Relaxed structures: V2O3

A uniaxial stress strained V2O3 along [1-100]. Positive strain is tensile. The atoms and the rest of the lattice relaxed, so that the only stress is the imposed one.

V2O3 (R-3c), -2% uniaxial strain along [1-100], spin-polarized, relaxed in PBE:
{"group": "C2/c", "cell": {"a": 8.333, "b": 4.938, "c": 5.478, "beta": 119.84}, "sites": [["O", "4e", 0, 0.4345, 0.25], ["O", "8f", 0.161, 0.0896, 0.7479], ["V", "8f", 0.0919, 0.2475, 0.0273]]}

V2O3 (R-3c), -1% uniaxial strain along [1-100], spin-polarized, relaxed in PBE:
{"group": "C2/c", "cell": {"a": 8.418, "b": 4.925, "c": 5.49, "beta": 120.39}, "sites": [["O", "4e", 0, 0.4327, 0.25], ["O", "8f", 0.1604, 0.0901, 0.7489], ["V", "8f", 0.0923, 0.2484, 0.0281]]}

V2O3 (R-3c), +1% uniaxial strain along [1-100], spin-polarized, relaxed in PBE:
{"group": "C2/c", "cell": {"a": 8.588, "b": 4.897, "c": 5.514, "beta": 121.46}, "sites": [["O", "4e", 0, 0.4293, 0.75], ["O", "8f", 0.1592, 0.0909, 0.251], ["V", "8f", 0.0933, 0.2506, 0.5296]]}

V2O3 (R-3c), +2% uniaxial strain along [1-100], spin-polarized, relaxed in PBE:
{"group": "Cc", "cell": {"a": 8.673, "b": 4.883, "c": 5.524, "beta": 121.95}, "sites": [["O", "4a", 0.1587, 0.0914, 0.7519], ["O", "4a", 0.3413, 0.4087, 0.2482], ["O", "4a", 0.5, 0.0722, 0.7499], ["V", "4a", 0.0939, 0.2515, 0.0305], ["V", "4a", 0.4061, 0.2485, 0.9695]]}

V2O3 (R-3c), +2% uniaxial strain along [1-100], other dimensions held, spin-polarized, relaxed in PBE:
{"group": "C2/c", "cell": {"a": 8.673, "b": 4.909, "c": 5.536, "beta": 121.48}, "sites": [["O", "4e", 0, 0.4301, 0.75], ["O", "8f", 0.1584, 0.0918, 0.2511], ["V", "8f", 0.094, 0.2505, 0.5306]]}
